Relaxed structures: Au2Pb

In Au2Pb, every Pb atom was replaced by Na, Zn or Bi. Each began in the structure of Au2Pb, and the atoms and the lattice relaxed within its symmetry.

Au2Pb (Fd-3m), relaxed in PBEsol (GPAW):
{"group": "Fd-3m", "origin": 2, "cell": {"a": 7.979}, "sites": [["Au", "16c", 0, 0, 0], ["Pb", "8b", 0.125, 0.125, 0.625]]}

Au2Pb (Fd-3m), relaxed in LDA (SIESTA):
{"group": "Fd-3m", "origin": 2, "cell": {"a": 7.886}, "sites": [["Au", "16c", 0, 0, 0], ["Pb", "8b", 0.125, 0.125, 0.625]]}

Au2Na (Fd-3m), relaxed in PBEsol (GPAW):
{"group": "Fd-3m", "origin": 2, "cell": {"a": 7.841}, "sites": [["Au", "16c", 0, 0, 0], ["Na", "8b", 0.125, 0.125, 0.625]]}

Au2Zn (Fd-3m), unstable to distortion according to a learned potential, relaxed in PBE (Quantum ESPRESSO):
{"group": "Fd-3m", "origin": 2, "cell": {"a": 7.75}, "sites": [["Au", "16c", 0, 0, 0], ["Zn", "8b", 0.125, 0.125, 0.625]]}

Au2Zn (Fd-3m), unstable to distortion according to a learned potential, relaxed in r2SCAN (VASP):
{"group": "Fd-3m", "origin": 2, "cell": {"a": 7.679}, "sites": [["Au", "16c", 0, 0, 0], ["Zn", "8b", 0.125, 0.125, 0.625]]}

Au2Zn (Fd-3m), unstable to distortion according to a learned potential, relaxed in LDA (SIESTA):
{"group": "Fd-3m", "origin": 2, "cell": {"a": 7.524}, "sites": [["Au", "16c", 0, 0, 0], ["Zn", "8b", 0.125, 0.125, 0.625]]}

Au2Bi (Fd-3m), relaxed in PBEsol (GPAW):
{"group": "Fd-3m", "origin": 2, "cell": {"a": 7.971}, "sites": [["Au", "16c", 0, 0, 0], ["Bi", "8b", 0.125, 0.125, 0.625]]}

Au2Zn (Fd-3m), held on the lattice of Au2Pb, relaxed in PBEsol (GPAW):
{"group": "Fd-3m", "origin": 2, "cell": {"a": 7.975}, "sites": [["Au", "16c", 0, 0, 0], ["Zn", "8b", 0.125, 0.125, 0.625]]}

Au2Zn (Fd-3m), held on the lattice of Au2Pb, relaxed in PBE (Quantum ESPRESSO):
{"group": "Fd-3m", "origin": 2, "cell": {"a": 8.105}, "sites": [["Au", "16c", 0, 0, 0], ["Zn", "8b", 0.125, 0.125, 0.625]]}

Au2Zn (Fd-3m), held on the lattice of Au2Pb, relaxed in r2SCAN (VASP):
{"group": "Fd-3m", "origin": 2, "cell": {"a": 8.046}, "sites": [["Au", "16c", 0, 0, 0], ["Zn", "8b", 0.125, 0.125, 0.625]]}
